Relaxed structures: In4AlPSb4

In In4AlPSb4, every Sb atom was replaced by As or Bi. Each began in the structure of In4AlPSb4, and the atoms and the lattice relaxed within its symmetry.

In4AlPSb4 (I-4m2), relaxed in r2SCAN+SOC:
{"group": "I-4m2", "cell": {"a": 4.487, "c": 31.732}, "sites": [["Al", "2b", 0, 0, 0.5], ["In", "4e", 0, 0, 0.1006], ["In", "4e", 0, 0, 0.2933], ["P", "2c", 0, 0.5, 0.25], ["Sb", "4f", 0, 0.5, 0.0469], ["Sb", "4f", 0, 0.5, 0.6536]]}

In4AlPAs4 (I-4m2), relaxed in PBEsol:
{"group": "I-4m2", "cell": {"a": 4.217, "c": 29.744}, "sites": [["Al", "2b", 0, 0, 0.5], ["As", "4f", 0, 0.5, 0.0444], ["As", "4f", 0, 0.5, 0.6491], ["In", "4e", 0, 0, 0.0971], ["In", "4e", 0, 0, 0.2987], ["P", "2c", 0, 0.5, 0.25]]}

In4AlPBi4 (I-4m2), relaxed in PBEsol:
{"group": "I-4m2", "cell": {"a": 4.574, "c": 32.421}, "sites": [["Al", "2b", 0, 0, 0.5], ["Bi", "4f", 0, 0.5, 0.0476], ["Bi", "4f", 0, 0.5, 0.6554], ["In", "4e", 0, 0, 0.1019], ["In", "4e", 0, 0, 0.2909], ["P", "2c", 0, 0.5, 0.25]]}

In4AlPBi4 (I-4m2), relaxed in r2SCAN+SOC:
{"group": "I-4m2", "cell": {"a": 4.595, "c": 32.778}, "sites": [["Al", "2b", 0, 0, 0.5], ["Bi", "4f", 0, 0.5, 0.0474], ["Bi", "4f", 0, 0.5, 0.6553], ["In", "4e", 0, 0, 0.1019], ["In", "4e", 0, 0, 0.2908], ["P", "2c", 0, 0.5, 0.25]]}

In4AlPAs4 (I-4m2), held on the lattice of In4AlPSb4, relaxed in r2SCAN:
{"group": "I-4m2", "cell": {"a": 4.491, "c": 31.703}, "sites": [["Al", "2b", 0, 0, 0.5], ["As", "4f", 0, 0.5, 0.0448], ["As", "4f", 0, 0.5, 0.6492], ["In", "4e", 0, 0, 0.0973], ["In", "4e", 0, 0, 0.2989], ["P", "2c", 0, 0.5, 0.25]]}

In4AlPAs4 (I-4m2), held on the lattice of In4AlPSb4, relaxed in PBEsol:
{"group": "I-4m2", "cell": {"a": 4.471, "c": 31.507}, "sites": [["Al", "2b", 0, 0, 0.5], ["As", "4f", 0, 0.5, 0.045], ["As", "4f", 0, 0.5, 0.6494], ["In", "4e", 0, 0, 0.0975], ["In", "4e", 0, 0, 0.2987], ["P", "2c", 0, 0.5, 0.25]]}
